Relaxed structures: AgCu2PSe4

In AgCu2PSe4, every P atom was replaced by As or Sb. Each began in the structure of AgCu2PSe4, and the atoms and the lattice relaxed within its symmetry.

AgCu2SbSe4 (I-42m), held on the lattice of AgCu2PSe4, relaxed in r2SCAN:
{"group": "I-42m", "cell": {"a": 5.789, "c": 10.388}, "sites": [["Ag", "2a", 0, 0, 0], ["Cu", "4d", 0, 0.5, 0.25], ["Sb", "2b", 0, 0, 0.5], ["Se", "8i", 0.2468, 0.2468, 0.6426]]}

AgCu2SbSe4 (I-42m), held on the lattice of AgCu2PSe4, relaxed in PBEsol:
{"group": "I-42m", "cell": {"a": 5.703, "c": 10.43}, "sites": [["Ag", "2a", 0, 0, 0], ["Cu", "4d", 0, 0.5, 0.25], ["Sb", "2b", 0, 0, 0.5], ["Se", "8i", 0.2488, 0.2488, 0.1434]]}
